Ni7PtCu (Fmm2)

Ni7PtCu was modelled from Ni8Cu (I4/mmm) by replacing 12.5% of the Ni by Pt in an ordered pattern.

The geometry is from r2SCAN (VASP, 500 eV cutoff) under symmetry constraints. Single-point runs followed with SOGGA (VASP). Values from PBEsol (Quantum ESPRESSO) and the machine-learned potential SevenNet-l3i5 follow a separate relaxation.

Computing times, on virtual CPUs of a shared Intel Xeon server
Method | k-points | One run
r2SCAN (VASP) | 9×9×9 | not given
PBEsol (Quantum ESPRESSO) | 9×9×9 | 7.9 min on 16 CPUs
SOGGA (VASP) | 9×9×9 | not given
SevenNet-l3i5 | n/a | under 1 s on 1 CPU
PBEsol+DMFT (w2dynamics) | 10×10×10 | not given
One run is the wall time to compute the 9-atom cell from scratch, at fixed geometry with those k-points, plus any analysis of its bands, orbitals and charges, which differs between methods. DMFT's k-points and times are for primitive cells, which can have fewer atoms, and one run covers its bands and all the iterations of its loop.

r2SCAN tends to overstate a metal's moments. SOGGA is a GGA for solids, which keeps the gradient expansion to second order. The density of states is a broadened average over interpolated bands, and can be 20% or more from the value at the Fermi level itself. The spins were started parallel, and another order may lie lower.

Property | Method and value
Formation energy (eV/atom) | r2SCAN gives −0.011, PBEsol gives −0.003, SevenNet-l3i5 gives −0.033
Spin moment per atom (μB) | r2SCAN gives 0.60, PBEsol gives 0.51, SOGGA gives 0.51
Volume per atom (Å³) | r2SCAN gives 11.27, PBEsol gives 11.05, SevenNet-l3i5 gives 11.46
Bulk modulus (GPa) | SevenNet-l3i5 gives 204
Density of states within 0.4 eV of E_F (states/eV per atom) | r2SCAN gives 1.15, PBEsol gives 1.46, SOGGA gives 1.51

It has no band gap in r2SCAN, and the states at the Fermi level are mainly Ni d. Dynamical mean-field theory (PBEsol+DMFT in w2dynamics; U = 8.5 eV and J = 0.93 eV on Ni d) describes the paramagnet at 600 K. Such results depend on U and J. The paramagnet is a Fermi liquid. It has a mass enhancement of 2.2 and no large unscreened d moment.

At 0 K, SevenNet-l3i5 finds no imaginary vibration in a supercell of 72 atoms. Its r2SCAN energy of mixing from Ni8Cu and Pt8Cu in the I4/mmm structure is −28 meV/atom.

The crystal is orthorhombic, Fmm2 (No. 42), with a = 3.560 Å, b = 10.711 Å, c = 10.639 Å. Its sites are Pt 4a (0, 0, 0.3320); Ni 4a (0, 0, 0.6640), 8c (0, 0.3288, 0.0021), 8c (0, 0.1706, 0.1648), 8c (0, 0.3283, 0.3326); Cu 4a (0, 0, 0.0051).